Relaxed structures: Ge3N4

A uniaxial stress strained Ge3N4 along [110]. Positive strain is tensile. The atoms and the rest of the lattice relaxed, so that the only stress is the imposed one.

Ge3N4 (Fd-3m), -1% uniaxial strain along [110], relaxed in PBE (GPAW):
{"group": "Imma", "cell": {"a": 5.824, "b": 5.88, "c": 8.357}, "sites": [["Ge", "4b", 0, 0, 0.5], ["Ge", "4d", 0.25, 0.25, 0.75], ["Ge", "4e", 0, 0.25, 0.1255], ["N", "8h", 0, 0.0161, 0.741], ["N", "8i", 0.2339, 0.25, 0.5088]]}

Ge3N4 (Fd-3m), +1% uniaxial strain along [110], relaxed in PBE (GPAW):
{"group": "Imma", "cell": {"a": 5.887, "b": 5.942, "c": 8.283}, "sites": [["Ge", "4b", 0, 0, 0.5], ["Ge", "4c", 0.25, 0.25, 0.25], ["Ge", "4e", 0, 0.25, 0.8745], ["N", "8h", 0, 0.0174, 0.258], ["N", "8i", 0.2326, 0.25, 0.4922]]}

Ge3N4 (Fd-3m), +2% uniaxial strain along [110], relaxed in PBE (GPAW):
{"group": "Imma", "cell": {"a": 5.89, "b": 6.001, "c": 8.247}, "sites": [["Ge", "4b", 0, 0, 0.5], ["Ge", "4c", 0.25, 0.25, 0.25], ["Ge", "4e", 0, 0.25, 0.8741], ["N", "8h", 0, 0.018, 0.2577], ["N", "8i", 0.232, 0.25, 0.4929]]}

Ge3N4 (Fd-3m), +2% uniaxial strain along [110], other dimensions held, relaxed in PBE (GPAW):
{"group": "Imma", "cell": {"a": 5.883, "b": 6.001, "c": 8.32}, "sites": [["Ge", "4b", 0, 0, 0.5], ["Ge", "4c", 0.25, 0.25, 0.25], ["Ge", "4e", 0, 0.25, 0.8741], ["N", "8h", 0, 0.0177, 0.2583], ["N", "8i", 0.2324, 0.25, 0.4922]]}
